TiPt7 (Fm-3m)

TiPt7 was modelled from TiCo7 (Fm-3m) by replacing Co by Pt.

Method
r2SCAN: meta-GGA DFT (VASP), gave the structure
PET-OMat-S: machine-learned potential, relaxed for itself

Computing times, on virtual CPUs of a shared Intel Xeon server
Method | k-points | One run
r2SCAN (VASP) | 9×9×9 | not given
r2SCAN (GPAW) | 9×9×9 | 13 min on 8 CPUs
TPSS (VASP) | 9×9×9 | not given
r2SCAN-L (VASP) | 9×9×9 | not given
PET-OMat-S | n/a | under 1 s on 1 CPU
One run is the wall time to compute the 8-atom cell from scratch, at fixed geometry with those k-points, plus any analysis of its bands, orbitals and charges, which differs between methods.

The density of states is a broadened average over interpolated bands, and can be 20% or more from the value at the Fermi level itself.

Structure
The crystal is cubic (Fm-3m). Its primitive cell in fractional coordinates:
a, b, c = 5.566, 5.566, 5.566 Å; α, β, γ = 60°, 60°, 60°
Ti 0 0 0
Pt 0.5 0.5 0.5
Pt 0.5 0 0
Pt 0.5 0 0.5
Pt 0 0.5 0.5
Pt 0 0.5 0
Pt 0.5 0.5 0
Pt 0 0 0.5

Properties
Property | Method and value
Formation energy (eV/atom) | r2SCAN gives −0.439, PET-OMat-S gives −0.422
Volume per atom (Å³) | r2SCAN gives 15.24, PET-OMat-S gives 15.53
Bulk modulus (GPa) | PET-OMat-S gives 232
Density of states at E_F (states/eV per atom) | r2SCAN gives 1.02

It has no band gap in r2SCAN, and the states at the Fermi level are mainly Pt d.

Stability
At 0 K, PET-OMat-S finds no imaginary vibration in a supercell of 64 atoms.